Relaxed structures: ScAlO3

The amount of As in ScAlO3 was varied, by putting it in place of one O atom (site 1 of 2) in cells of 40 and 20 atoms. In each cell the atoms and the lattice relaxed.

As substituting for O (site 1 of 2) in ScAlO3 (Pnma), 4.17% As, spin-polarized, relaxed in PBE (VASP):
40
Lattice="-5.306 -0.012 -5.041 5.3857 0.0721 -5.1258 -0.0582 -7.4145 0.044" pbc="T T T"
O 1.074 -3.284 -9.164
O -1.679 -0.293 -8.422
O -0.215 -5.492 -8.203
Sc 2.401 -1.823 -7.657
Al 0.028 -3.66 -7.567
Sc -2.256 -5.513 -7.53
Al -0.011 -0.07 -7.383
O 0.281 -1.876 -6.846
O 1.671 -4.132 -6.634
O 1.608 -6.902 -6.518
O 4.243 -6.774 -6.119
O -1.034 -4.164 -6.059
O -0.975 -6.867 -5.935
O -2.338 -1.805 -5.708
O 2.907 -1.796 -5.657
Sc 4.871 -2.27 -5.242
Al -2.49 -7.231 -5.081
Sc -4.908 -5.483 -5.109
Sc 0.388 -5.479 -5.144
Al -2.617 -3.678 -5.068
Al 2.589 -3.694 -5.055
Al 2.693 -7.343 -5.005
Sc -0.34 -1.828 -4.837
O 2.419 -5.491 -4.456
O -2.831 -5.476 -4.429
As -4.444 -0.553 -4.312
O 1.012 -3.286 -4.134
O 1.086 -0.448 -4.075
O -1.611 -3.176 -3.532
O 3.681 -3.201 -3.549
O -1.581 -0.406 -3.498
O -0.27 -5.529 -3.154
Al 0.009 -3.743 -2.602
Sc 2.31 -1.762 -2.641
Al -0.014 -7.353 -2.48
Sc -2.362 -5.637 -2.358
O 0.224 -1.862 -2.026
O 1.653 -6.839 -1.619
O 1.598 -4.108 -1.55
O -1.092 -4.165 -1.011

As substituting for O (site 1 of 2) in ScAlO3 (Pnma), 4.17% As, spin-polarized, relaxed in r2SCAN (VASP):
40
Lattice="-5.2972 -0.0098 -5.0091 5.3661 0.0737 -5.0822 -0.0586 -7.2857 0.0471" pbc="T T T"
O 1.051 -3.231 -9.102
O -1.676 -0.314 -8.383
O -0.206 -5.426 -8.129
Sc 2.382 -1.781 -7.58
Sc -2.257 -5.399 -7.474
Al 0.03 -3.604 -7.51
Al -0.03 -0.05 -7.355
O 0.264 -1.837 -6.819
O 1.66 -4.049 -6.584
O 1.598 -6.798 -6.477
O 4.218 -6.674 -6.062
O -1.027 -4.075 -6.005
O -0.979 -6.752 -5.901
O -2.336 -1.769 -5.663
O 2.857 -1.77 -5.581
Sc 4.813 -2.171 -5.151
Al -2.472 -7.113 -5.05
Sc -4.897 -5.381 -5.095
Sc 0.385 -5.39 -5.086
Al 2.666 -7.213 -4.963
Al -2.617 -3.602 -5.03
Al 2.579 -3.63 -5.017
Sc -0.343 -1.798 -4.822
O -2.818 -5.379 -4.421
O 2.414 -5.4 -4.429
As -4.382 -0.543 -4.273
O 1.009 -3.23 -4.089
O 1.071 -0.416 -4.053
O 3.666 -3.18 -3.505
O -1.616 -3.129 -3.5
O -1.559 -0.383 -3.479
O -0.265 -5.424 -3.101
Al -0.007 -3.654 -2.563
Sc 2.283 -1.741 -2.615
Al -0.021 -7.229 -2.46
Sc -2.349 -5.543 -2.356
O 0.202 -1.819 -2
O 1.649 -6.729 -1.613
O 1.599 -4.013 -1.541
O -1.091 -4.071 -0.99

As substituting for O (site 1 of 2) in ScAlO3 (Pnma), 8.33% As, spin-polarized, relaxed in PBE (VASP):
20
Lattice="-0.0915 -0.4874 5.2923 5.5228 0.1955 -0.0822 0.319 8.2581 -0.7486" pbc="T T T"
Al 2.866 3.828 -0.36
O 2.619 2.183 0.436
O 1.19 4.284 0.411
O 3.57 5.235 0.581
As 0.431 7.769 0.604
O 3.317 8.16 0.766
O 5.196 2.823 1.502
Sc 2.672 6.554 1.793
Al 0.877 3.8 2.155
Sc 3.665 1.868 2.375
O 0.854 5.41 2.968
Al 5.652 7.371 2.989
O 1.976 2.911 3.276
O 3.967 6.558 3.436
O 4.329 0.666 4.045
O 4.448 3.226 4.029
O 1.412 -0.175 4.118
Sc 5.086 5.112 4.691
Sc 0.348 1.665 5.027
Al 2.936 -0.074 5.067
